Relaxed structures: In4S3Te3

In In4S3Te3, every In atom was replaced by Ga or Sb. Each began in the structure of In4S3Te3, and the atoms and the lattice relaxed within its symmetry.

In4S3Te3 (Cm), relaxed in PBE+D3(BJ) (VASP):
{"group": "Cm", "cell": {"a": 19.21, "b": 4.036, "c": 7.039, "beta": 97.34}, "sites": [["In", "2a", 0.0933, 0.5, 0.2261], ["In", "2a", 0.1139, 0, 0.7167], ["In", "2a", 0.387, 0, 0.8121], ["In", "2a", 0.4094, 0.5, 0.3119], ["S", "2a", 0.1573, 0, 0.4004], ["S", "2a", 0.3411, 0, 0.1285], ["S", "2a", 0.4971, 0, 0.4449], ["Te", "2a", 0.1893, 0.5, 0.9376], ["Te", "2a", 0.3123, 0.5, 0.5865], ["Te", "2a", 0.4993, 0.5, 0.9354]]}

Ga4S3Te3 (Cm), relaxed in PBE+D3(BJ) (VASP):
{"group": "Cm", "cell": {"a": 19.001, "b": 3.883, "c": 6.625, "beta": 92.93}, "sites": [["Ga", "2a", 0.1045, 0.5, 0.6669], ["Ga", "2a", 0.1197, 0, 0.1825], ["Ga", "2a", 0.3805, 0, 0.2268], ["Ga", "2a", 0.4167, 0.5, 0.7752], ["S", "2a", 0.1563, 0, 0.5233], ["S", "2a", 0.3415, 0, 0.8923], ["S", "2a", 0.4873, 0, 0.6353], ["Te", "2a", 0.1871, 0.5, 0.0078], ["Te", "2a", 0.322, 0.5, 0.4372], ["Te", "2a", 0.4844, 0.5, 0.1527]]}

Ga4S3Te3 (Cm), held on the lattice of In4S3Te3, relaxed in PBE+D3(BJ) (VASP):
{"group": "Cm", "cell": {"a": 19.21, "b": 4.037, "c": 7.038, "beta": 97.29}, "sites": [["Ga", "2a", 0.1041, 0.5, 0.3798], ["Ga", "2a", 0.1185, 0, 0.863], ["Ga", "2a", 0.3841, 0, 0.7228], ["Ga", "2a", 0.4166, 0.5, 0.1901], ["S", "2a", 0.1525, 0, 0.5495], ["S", "2a", 0.345, 0, 0.0246], ["S", "2a", 0.487, 0, 0.3562], ["Te", "2a", 0.1802, 0.5, 0.0713], ["Te", "2a", 0.3282, 0.5, 0.4867], ["Te", "2a", 0.4839, 0.5, 0.856]]}
